Relaxed structures: Ca2BN2F

Films of Ca2BN2F with (001) faces were cut to different thicknesses. Each has the bulk's composition, and bare surfaces. The in-plane lattice was held at the bulk's, and all atoms relaxed.

Ca2BN2F (Pnma), relaxed in r2SCAN:
{"group": "Pnma", "cell": {"a": 9.153, "b": 3.649, "c": 9.945}, "sites": [["B", "4c", 0.2355, 0.25, 0.1754], ["Ca", "4c", 0.0255, 0.25, 0.8432], ["Ca", "4c", 0.1756, 0.25, 0.4739], ["F", "4c", 0.0408, 0.75, 0.395], ["N", "4c", 0.1533, 0.25, 0.0632], ["N", "4c", 0.1784, 0.75, 0.7822]]}

Ca2BN2F (Pnma), relaxed in PBEsol:
{"group": "Pnma", "cell": {"a": 9.102, "b": 3.622, "c": 9.906}, "sites": [["B", "4c", 0.2358, 0.25, 0.1757], ["Ca", "4c", 0.025, 0.25, 0.8439], ["Ca", "4c", 0.1758, 0.25, 0.474], ["F", "4c", 0.0409, 0.75, 0.3946], ["N", "4c", 0.1531, 0.25, 0.0623], ["N", "4c", 0.1775, 0.75, 0.7837]]}

Ca2BN2F (Pnma), relaxed in r2SCAN+D4:
{"group": "Pnma", "cell": {"a": 9.129, "b": 3.637, "c": 9.915}, "sites": [["B", "4c", 0.2354, 0.25, 0.1754], ["Ca", "4c", 0.0249, 0.25, 0.8431], ["Ca", "4c", 0.1757, 0.25, 0.4741], ["F", "4c", 0.0409, 0.75, 0.3949], ["N", "4c", 0.1529, 0.25, 0.0629], ["N", "4c", 0.1781, 0.75, 0.7822]]}

The (001) surface of Ca2BN2F (Pnma), 5.0 Å film, relaxed in r2SCAN:
12
Lattice="9.1534 0 0 0 3.6489 0 0 0 17.4377" pbc="T T F"
F 8.808 0.912 5.216
Ca 8.085 2.737 6.055
N 5.899 2.737 7.039
Ca 4.483 0.912 7.723
B 6.801 2.737 8.026
N 8.001 2.737 8.613
N 3.424 2.737 8.825
B 2.224 2.737 9.411
Ca 9.06 0.912 9.715
N 1.323 2.737 10.399
Ca 3.508 2.737 11.383
F 4.231 0.912 12.221

The (001) surface of Ca2BN2F (Pnma), 5.0 Å film, relaxed in PBEsol:
12
Lattice="9.1022 0 0 0 3.6219 0 0 0 17.4377" pbc="T T F"
F 8.752 0.905 5.229
Ca 8.035 2.716 6.074
N 5.858 2.716 7.04
Ca 4.46 0.905 7.724
B 6.762 2.716 8.034
N 7.974 2.716 8.609
N 3.423 2.716 8.828
B 2.211 2.716 9.403
Ca 9.011 0.905 9.713
N 1.307 2.716 10.398
Ca 3.484 2.716 11.364
F 4.201 0.905 12.209

The (001) surface of Ca2BN2F (Pnma), 5.0 Å film, relaxed in r2SCAN+D4:
12
Lattice="9.1289 0 0 0 3.6374 0 0 0 17.4377" pbc="T T F"
F 8.982 0.909 5.559
Ca 8.188 2.728 6.338
N 5.899 2.728 7.074
Ca 4.391 0.909 7.545
B 6.685 2.728 8.157
N 3.256 2.728 8.574
N 7.82 2.728 8.864
B 2.121 2.728 9.281
Ca 8.955 0.909 9.893
N 1.334 2.728 10.363
Ca 3.623 2.728 11.099
F 4.417 0.909 11.878

The (001) surface of Ca2BN2F (Pnma), 9.9 Å film, relaxed in r2SCAN:
24
Lattice="9.1534 0 0 0 3.6489 0 0 0 22.3907" pbc="T T F"
F 7.723 0.912 5.722
Ca 8.177 2.737 6.743
Ca 4.857 0.912 8.022
B 2.019 2.737 8.079
N 3.346 2.737 8.091
N 0.697 2.737 8.349
N 6.542 2.737 8.396
B 7.002 2.737 9.639
Ca 0.01 0.912 9.697
F 4.473 0.912 10.24
Ca 3.083 2.737 10.52
N 7.572 2.737 10.872
N 1.582 0.912 11.519
Ca 6.07 0.912 11.87
F 4.68 2.737 12.15
Ca 9.144 2.737 12.693
B 2.151 0.912 12.752
N 2.611 0.912 13.995
N 8.456 0.912 14.041
N 5.808 0.912 14.299
B 7.135 0.912 14.312
Ca 4.297 2.737 14.369
Ca 0.976 0.912 15.647
F 1.431 2.737 16.669

The (001) surface of Ca2BN2F (Pnma), 9.9 Å film, relaxed in PBEsol:
24
Lattice="9.1022 0 0 0 3.6219 0 0 0 22.3907" pbc="T T F"
F 7.716 0.905 5.724
Ca 8.127 2.716 6.762
Ca 4.824 0.905 8.041
B 1.997 2.716 8.1
N 3.329 2.716 8.114
N 0.671 2.716 8.371
N 6.493 2.716 8.391
B 6.959 2.716 9.639
Ca 0.004 0.905 9.711
F 4.45 0.905 10.243
Ca 3.06 2.716 10.524
N 7.53 2.716 10.878
N 1.572 0.905 11.513
Ca 6.043 0.905 11.867
F 4.652 2.716 12.147
Ca 9.098 2.716 12.679
B 2.143 0.905 12.752
N 2.61 0.905 14
N 8.432 0.905 14.02
N 5.773 0.905 14.277
B 7.105 0.905 14.291
Ca 4.278 2.716 14.35
Ca 0.975 0.905 15.629
F 1.386 2.716 16.666

The (001) surface of Ca2BN2F (Pnma), 9.9 Å film, relaxed in r2SCAN+D4:
24
Lattice="9.1289 0 0 0 3.6374 0 0 0 22.3907" pbc="T T F"
F 7.645 0.909 5.744
Ca 8.146 2.728 6.752
Ca 4.855 0.909 8.019
B 2.015 2.728 8.075
N 3.342 2.728 8.086
N 0.695 2.728 8.349
N 6.528 2.728 8.409
Ca -0.001 0.909 9.699
B 6.982 2.728 9.654
F 4.468 0.909 10.238
Ca 3.077 2.728 10.512
N 7.552 2.728 10.885
N 1.577 0.909 11.505
Ca 6.052 0.909 11.879
F 4.661 2.728 12.153
B 2.147 0.909 12.737
Ca 0.001 2.728 12.692
N 2.601 0.909 13.981
N 8.434 0.909 14.041
N 5.787 0.909 14.305
B 7.114 0.909 14.316
Ca 4.274 2.728 14.371
Ca 0.983 0.909 15.638
F 1.484 2.728 16.647

The (001) surface of Ca2BN2F (Pnma), 9.9 Å film, relaxed in HSE06:
24
Lattice="9.1663 0 0 0 3.657 0 0 0 22.3907" pbc="T T F"
F 7.867 0.914 5.686
Ca 8.224 2.743 6.735
Ca 4.859 0.914 8.024
B 2.032 2.743 8.085
N 3.356 2.743 8.09
N 0.715 2.743 8.364
N 6.563 2.743 8.372
B 7.021 2.743 9.613
Ca 0.024 0.914 9.701
F 4.476 0.914 10.242
Ca 3.083 2.743 10.527
N 7.579 2.743 10.85
N 1.587 0.914 11.54
Ca 6.083 0.914 11.863
F 4.69 2.743 12.149
Ca 9.142 2.743 12.689
B 2.145 0.914 12.778
N 2.603 0.914 14.018
N 8.451 0.914 14.027
N 5.811 0.914 14.301
B 7.134 0.914 14.306
Ca 4.307 2.743 14.367
Ca 0.942 0.914 15.655
F 1.299 2.743 16.704

The (001) surface of Ca2BN2F (Pnma), 14.9 Å film, relaxed in r2SCAN:
36
Lattice="9.1534 0 0 0 3.6489 0 0 0 27.3437" pbc="T T F"
F 7.765 0.912 5.584
Ca 8.135 2.737 6.637
Ca 4.794 0.912 8.109
N 0.653 2.737 8.217
B 1.992 2.737 8.189
N 6.472 2.737 8.293
N 3.31 2.737 8.372
B 7.079 2.737 9.471
Ca 0.145 0.912 9.65
F 4.508 0.912 10.373
N 7.721 2.737 10.667
Ca 3.22 2.737 10.765
N 1.551 0.912 11.638
Ca 6.338 0.912 11.655
F 5.094 2.737 12.343
B 2.323 0.912 12.749
Ca 9.052 2.737 12.767
N 7.693 0.912 13.535
N 3.116 0.912 13.809
B 6.9 0.912 14.595
Ca 4.475 2.737 14.577
F 0.517 2.737 15.001
Ca 1.761 0.912 15.688
N 6.127 0.912 15.705
Ca 7.797 2.737 16.578
N 3.145 2.737 16.677
F 9.085 0.912 16.971
Ca 4.722 0.912 17.693
B 2.502 2.737 17.872
N 7.887 2.737 18.971
N 1.895 2.737 19.051
N 5.229 2.737 19.127
Ca 0.217 0.912 19.234
B 6.569 2.737 19.155
Ca 3.559 2.737 20.706
F 3.188 0.912 21.76

The (001) surface of Ca2BN2F (Pnma), 14.9 Å film, relaxed in PBEsol:
36
Lattice="9.1022 0 0 0 3.6219 0 0 0 27.3437" pbc="T T F"
F 7.738 0.905 5.603
Ca 8.08 2.716 6.666
Ca 4.763 0.905 8.138
N 0.625 2.716 8.243
B 1.97 2.716 8.217
N 6.424 2.716 8.302
N 3.293 2.716 8.403
B 7.041 2.716 9.483
Ca 0.142 0.905 9.673
F 4.484 0.905 10.384
N 7.684 2.716 10.685
Ca 3.196 2.716 10.775
N 1.544 0.905 11.638
Ca 6.308 0.905 11.663
F 5.068 2.716 12.354
B 2.318 0.905 12.756
Ca 9.011 2.716 12.765
N 7.663 0.905 13.521
N 3.112 0.905 13.822
B 6.869 0.905 14.588
Ca 4.46 2.716 14.579
F 0.517 2.716 14.99
Ca 1.757 0.905 15.681
N 6.095 0.905 15.705
Ca 7.747 2.716 16.569
N 3.133 2.716 16.658
F 9.035 0.905 16.959
Ca 4.693 0.905 17.671
B 2.49 2.716 17.861
N 7.845 2.716 18.941
N 1.873 2.716 19.042
N 5.176 2.716 19.1
B 6.521 2.716 19.127
Ca 0.212 0.905 19.206
Ca 3.529 2.716 20.678
F 3.187 0.905 21.74

The (001) surface of Ca2BN2F (Pnma), 14.9 Å film, relaxed in r2SCAN+D4:
36
Lattice="9.1289 0 0 0 3.6374 0 0 0 27.3437" pbc="T T F"
F 7.713 0.909 5.596
Ca 8.105 2.728 6.649
Ca 4.782 0.909 8.119
N 0.645 2.728 8.222
B 1.984 2.728 8.199
N 6.453 2.728 8.307
N 3.3 2.728 8.387
B 7.061 2.728 9.484
Ca 0.145 0.909 9.658
F 4.501 0.909 10.381
N 7.707 2.728 10.677
Ca 3.214 2.728 10.775
N 1.547 0.909 11.641
Ca 6.327 0.909 11.662
F 5.086 2.728 12.347
B 2.321 0.909 12.75
Ca 9.038 2.728 12.767
N 7.681 0.909 13.537
N 3.116 0.909 13.806
B 6.885 0.909 14.594
Ca 4.474 2.728 14.576
F 0.521 2.728 14.996
Ca 1.762 0.909 15.682
N 6.111 0.909 15.703
Ca 7.779 2.728 16.568
N 3.142 2.728 16.667
F 9.065 0.909 16.963
Ca 4.709 0.909 17.686
B 2.497 2.728 17.86
N 1.888 2.728 19.037
N 7.865 2.728 18.956
N 5.21 2.728 19.122
B 6.548 2.728 19.144
Ca 0.217 0.909 19.225
Ca 3.541 2.728 20.695
F 3.149 0.909 21.747

The (001) surface of Ca2BN2F (Pnma), 14.9 Å film, relaxed in HSE06:
36
Lattice="9.1663 0 0 0 3.657 0 0 0 27.3437" pbc="T T F"
F 7.889 0.914 5.557
Ca 8.184 2.743 6.627
Ca 4.801 0.914 8.087
N 0.666 2.743 8.237
B 2.003 2.743 8.175
N 3.32 2.743 8.336
N 6.492 2.743 8.26
B 7.083 2.743 9.444
Ca 0.136 0.914 9.654
F 4.5 0.914 10.356
N 7.707 2.743 10.648
Ca 3.205 2.743 10.736
N 1.553 0.914 11.639
Ca 6.327 0.914 11.645
F 5.079 2.743 12.341
B 2.316 0.914 12.753
Ca 9.03 2.743 12.768
N 7.676 0.914 13.523
N 3.093 0.914 13.821
B 6.9 0.914 14.591
Ca 4.446 2.743 14.576
F 0.496 2.743 15.003
Ca 1.744 0.914 15.698
N 6.136 0.914 15.705
Ca 7.788 2.743 16.608
N 3.124 2.743 16.696
F 9.083 0.914 16.988
Ca 4.719 0.914 17.69
B 2.5 2.743 17.9
N 7.904 2.743 19.008
N 1.909 2.743 19.083
N 5.25 2.743 19.107
B 6.586 2.743 19.169
Ca 0.218 0.914 19.257
Ca 3.601 2.743 20.717
F 3.306 0.914 21.786
